Relaxed structures: GaAl3N4

In GaAl3N4, every N atom was replaced by As or Sb. Each began in the structure of GaAl3N4, and the atoms and the lattice relaxed within its symmetry.

GaAl3N4 (P3m1), relaxed in PBEsol (VASP):
{"group": "P3m1", "cell": {"a": 3.13, "c": 10.081}, "sites": [["Al", "1a", 0, 0, 0.7498], ["Al", "1c", "2/3", "1/3", 0.5029], ["Al", "1c", "2/3", "1/3", 0.9964], ["Ga", "1a", 0, 0, 0.2507], ["N", "1a", 0, 0, 0.4455], ["N", "1a", 0, 0, 0.9383], ["N", "1c", "2/3", "1/3", 0.185], ["N", "1c", "2/3", "1/3", 0.6915]]}

GaAl3As4 (P3m1), relaxed in PBEsol (VASP):
{"group": "P3m1", "cell": {"a": 4.005, "c": 13.171}, "sites": [["Al", "1a", 0, 0, 0.7513], ["Al", "1c", "2/3", "1/3", 0.0013], ["Al", "1c", "2/3", "1/3", 0.501], ["As", "1a", 0, 0, 0.4387], ["As", "1a", 0, 0, 0.9386], ["As", "1c", "2/3", "1/3", 0.1888], ["As", "1c", "2/3", "1/3", 0.6884], ["Ga", "1a", 0, 0, 0.2519]]}

GaAl3As4 (P3m1), relaxed in PBE (CP2K):
{"group": "P3m1", "cell": {"a": 4.057, "c": 13.34}, "sites": [["Al", "1a", 0, 0, 0.7512], ["Al", "1c", "2/3", "1/3", 0.0007], ["Al", "1c", "2/3", "1/3", 0.5015], ["As", "1a", 0, 0, 0.4398], ["As", "1a", 0, 0, 0.9383], ["As", "1c", "2/3", "1/3", 0.1878], ["As", "1c", "2/3", "1/3", 0.6887], ["Ga", "1a", 0, 0, 0.252]]}

GaAl3Sb4 (P3m1), relaxed in PBEsol (VASP):
{"group": "P3m1", "cell": {"a": 4.34, "c": 14.29}, "sites": [["Al", "1a", 0, 0, 0.7514], ["Al", "1c", "2/3", "1/3", 0.0021], ["Al", "1c", "2/3", "1/3", 0.5006], ["Ga", "1a", 0, 0, 0.2517], ["Sb", "1a", 0, 0, 0.4376], ["Sb", "1a", 0, 0, 0.9388], ["Sb", "1c", "2/3", "1/3", 0.1896], ["Sb", "1c", "2/3", "1/3", 0.688]]}
